Crystal record: Sc4PdPt3 (R-3m)

This crystal was derived from Sc4PdNi3 (R-3m) by replacing Ni by Pt.

Method
The geometry is from r2SCAN (VASP, 450 eV cutoff) under symmetry constraints. Values from PBEsol (VASP), the machine-learned potential MACE-MPA-0 and SG4 (VASP) follow a separate relaxation.

Computing times, on virtual CPUs of a shared Intel Xeon server
Method | k-points | One run
r2SCAN (VASP) | 10×10×10 | not given
r2SCAN (GPAW) | 10×10×10 | 3 h on 8 CPUs
PBEsol (VASP) | 10×10×10 | not given
SG4 (VASP) | 10×10×10 | not given
MACE-MPA-0 | n/a | under 1 s on 1 CPU
PBEsol+DMFT (w2dynamics) | 8×8×8 | not given
One run is the wall time to compute the 8-atom cell from scratch, at fixed geometry with those k-points, plus any analysis of its bands, orbitals and charges, which differs between methods. DMFT's k-points and times are for primitive cells, which can have fewer atoms, and one run covers its bands and all the iterations of its loop.

SG4 is a GGA for solids, built on the semiclassical atom's expansion to fourth order. The density of states is a broadened average over interpolated bands, and can be 20% or more from the value at the Fermi level itself.

Properties
Method | Formation energy (eV/atom) | Volume per atom (Å³) | Bulk modulus (GPa) | Density of states at E_F (states/eV per atom)
r2SCAN | −1.241 | 17.81 | n/a | 0.55
PBEsol | −1.139 | 17.35 | n/a | 0.64
MACE-MPA-0 | −1.164 | 17.94 | 126 | n/a
SG4 | n/a | 17.38 | n/a | 0.63

It has no band gap in r2SCAN, and the states at the Fermi level are mainly Sc d and Pt d. Dynamical mean-field theory (PBEsol+DMFT in w2dynamics; U = 5.1 eV and J = 0.7 eV on Pd d) describes the paramagnet at 600 K. Such results depend on U and J. The paramagnet is a Fermi liquid. It has a mass enhancement of 1.0 and no large unscreened d moment.

Stability
At 0 K, MACE-MPA-0 finds no imaginary vibration in a supercell of 64 atoms.

Structure
The crystal is trigonal (R-3m). Its primitive cell in JSON:
{"lattice_angstrom": [[4.6518, 0.0, 0.0], [2.3259, 4.0286, 0.0], [-2.3259, -1.3429, 7.6026]], "species": ["Sc", "Sc", "Sc", "Sc", "Pt", "Pt", "Pt", "Pd"], "fractional": [[0.1244, 0.1244, 0.3732], [0.8756, 0.8756, 0.6268], [0.3744, 0.3744, 0.1232], [0.6256, 0.6256, 0.8768], [0.0, 0.0, 0.0], [0.2485, 0.2485, 0.7455], [0.7515, 0.7515, 0.2545], [0.5, 0.5, 0.5]]}